Monoclinic Rh3MnAs4 from first principles

The starting structure is a calculated one from the Open Quantum Materials Database.

Method
We optimised the atoms and lattice with plane-wave r2SCAN in our DFT code, keeping the symmetry. For comparison we relaxed it with the hybrid HSE06 (our DFT code), PBEsol (our DFT code) and the machine-learned potential MACE-MPA-0.

Computing times, on virtual CPUs of a shared AMD EPYC server
Method | k-points | One run
r2SCAN (our DFT code) | 7×11×6 | 4 min on 4 CPUs
PBEsol (our DFT code) | 7×11×6 | 1.9 min on 2 CPUs
r2SCAN+SOC (VASP) | 7×11×6 | not given
r2SCAN (our DFT code, second run) | 7×11×6 | 2.2 min on 2 CPUs
MS-PBEl (VASP) | 7×11×6 | not given
HSE06 (our DFT code) | 6×9×5 | 1.8 min on 12 CPUs
MACE-MPA-0 | n/a | under 1 s on 1 CPU
PBEsol+DMFT (w2dynamics) | 10×6×6 | not given
One run is the wall time to compute the 8-atom cell from scratch, at fixed geometry with those k-points, plus any analysis of its bands, orbitals and charges, which differs between methods. DMFT's k-points and times are for primitive cells, which can have fewer atoms, and one run covers its bands and all the iterations of its loop.

r2SCAN tends to overstate a metal's moments. The formation energy's elemental references include antiferromagnetic fcc Mn. HSE06 tends to make a metal's bands too wide and its moments too large, so a GGA is often nearer to measurement. The density of states is a broadened average over interpolated bands, and can be 20% or more from the value at the Fermi level itself. The spins were started parallel, and another order may lie lower.

Properties
Property | r2SCAN | HSE06 | PBEsol | MACE-MPA-0
Formation energy (eV/atom) | −0.479 | −0.576 | −0.462 | −0.429
Spin moment per atom (μB) | 0.39 | 0.48 | 0.09 | n/a
Volume per atom (Å³) | 15.80 | 15.83 | 14.76 | 15.82
Bulk modulus (GPa) | 118 | n/a | 179 | 118
Density of states at E_F (states/eV per atom) | 0.49 | 0.36 | 0.33 | n/a
Shear modulus (GPa) | 57 | n/a | 76 | 62
Debye temperature from elasticity (K) | 338 | n/a | 387 | 353

It has no band gap in r2SCAN. It has none in HSE06 either. Dynamical mean-field theory (PBEsol+DMFT in w2dynamics; U = 6 eV and J = 0.76 eV on Mn d; U = 4.5 eV and J = 0.67 eV on Rh d; a static U of 2 eV on As p) describes the paramagnet at 600 K. Such results depend on U and J, and some true Mott insulators stay metals. The paramagnet is a bad metal, in which d electrons of Mn scatter too strongly to form quasiparticles, so it has no mass enhancement. It has unscreened d moments of up to 2.6 μB.

Stability
At 0 K, PBEsol finds no imaginary vibration at the zone centre.

Structure
The crystal is monoclinic (Pm). Its primitive cell in POSCAR format:
Rh3MnAs4
1.0
5.6321 0 -0.0285
0 3.648 0
-0.0518 0 6.1537
Mn As Rh
1 4 3
Direct
0.9997 0 0.9893
0.8076 0 0.6115
0.2982 0 0.2839
0.6954 0.5 0.1169
0.2085 0.5 0.7799
0.5088 0 0.9027
0.5098 0.5 0.4948
0.0072 0.5 0.3918